Relaxed structures: Nb2CoInS2

Biaxial strain was applied to Nb2CoInS2 in the (001) plane. Positive strain is tensile. Indices refer to the conventional cell of the ordered crystal (Pm). The atoms and the rest of the lattice relaxed, so that the only stress is the imposed one.

Nb2CoInS2 (Pm), -1.5% biaxial strain in the (001) plane, relaxed in PBE (VASP):
{"group": "Pm", "cell": {"a": 5.173, "b": 3.239, "c": 6.192, "beta": 108.59}, "sites": [["Co", "1a", 0.121, 0, 0.5398], ["In", "1b", 0.5143, 0.5, 0.7234], ["Nb", "1a", 0.6988, 0, 0.1406], ["Nb", "1b", 0.0858, 0.5, 0.9106], ["S", "1a", 0.2324, 0, 0.2205], ["S", "1b", 0.8323, 0.5, 0.465]]}

Nb2CoInS2 (Pm), +1.5% biaxial strain in the (001) plane, relaxed in PBE (VASP):
{"group": "Pm", "cell": {"a": 5.331, "b": 3.338, "c": 6.092, "beta": 110.48}, "sites": [["Co", "1a", 0.1239, 0, 0.5475], ["In", "1b", 0.512, 0.5, 0.7202], ["Nb", "1a", 0.6947, 0, 0.1383], ["Nb", "1b", 0.0835, 0.5, 0.9086], ["S", "1a", 0.2308, 0, 0.2216], ["S", "1b", 0.8397, 0.5, 0.4639]]}

Nb2CoInS2 (Pm), +3% biaxial strain in the (001) plane, relaxed in PBE (VASP):
{"group": "Pm", "cell": {"a": 5.415, "b": 3.387, "c": 6.138, "beta": 115.32}, "sites": [["Co", "1a", 0.1349, 0, 0.5551], ["In", "1b", 0.5299, 0.5, 0.7169], ["Nb", "1a", 0.6389, 0, 0.126], ["Nb", "1b", 0.1089, 0.5, 0.9102], ["S", "1a", 0.2288, 0, 0.2303], ["S", "1b", 0.8431, 0.5, 0.4616]]}

Nb2CoInS2 (Pm), +3% biaxial strain in the (001) plane, other dimensions held, relaxed in PBE (VASP):
{"group": "Pm", "cell": {"a": 5.409, "b": 3.387, "c": 6.158, "beta": 110.07}, "sites": [["Co", "1a", 0.1216, 0, 0.5454], ["In", "1b", 0.5067, 0.5, 0.7258], ["Nb", "1a", 0.7101, 0, 0.1416], ["Nb", "1b", 0.0755, 0.5, 0.9067], ["S", "1a", 0.2263, 0, 0.215], ["S", "1b", 0.8445, 0.5, 0.4656]]}
